Relaxed structures: WMoS2Te2

One point defect at a time was put into WMoS2Te2: S vacancy; H interstitial. The perfect cell has 24 atoms. Its lattice was held, and the atoms relaxed.

A neutral S vacancy in WMoS2Te2 (P-6m2), 24-atom cell, spin-polarized, relaxed in rev-vdW-DF2 (VASP):
{"group": "P3m1", "cell": {"a": 6.688, "c": 13.211}, "sites": [["Mo", "1c", "2/3", "1/3", 0.5012], ["Mo", "3d", 0.1691, 0.3382, 0.5009], ["S", "1a", 0, 0, 0.6078], ["S", "3d", 0.0043, 0.5022, 0.6157], ["S", "3d", 0.5009, 0.0017, 0.3871], ["Te", "1c", "2/3", "1/3", 0.1438], ["Te", "1c", "2/3", "1/3", 0.8554], ["Te", "3d", 0.1664, 0.3329, 0.1444], ["Te", "3d", 0.1666, 0.3331, 0.8547], ["W", "1a", 0, 0, 0.9994], ["W", "3d", 0.0008, 0.5004, 0.9996]]}

A neutral H interstitial in WMoS2Te2 (P-6m2), 24-atom cell, spin-polarized, relaxed in rev-vdW-DF2 (VASP):
{"group": "P-6m2", "cell": {"a": 6.688, "c": 13.211}, "sites": [["H", "1e", "2/3", "1/3", 0], ["Mo", "1b", 0, 0, 0.5], ["Mo", "3k", 0.0001, 0.5, 0.5], ["S", "2h", "1/3", "2/3", 0.3859], ["S", "6n", 0.3334, 0.1667, 0.386], ["Te", "2g", 0, 0, 0.1475], ["Te", "6n", 0.0019, 0.5009, 0.1462], ["W", "1c", "1/3", "2/3", 0], ["W", "3j", 0.3281, 0.1641, 0]]}
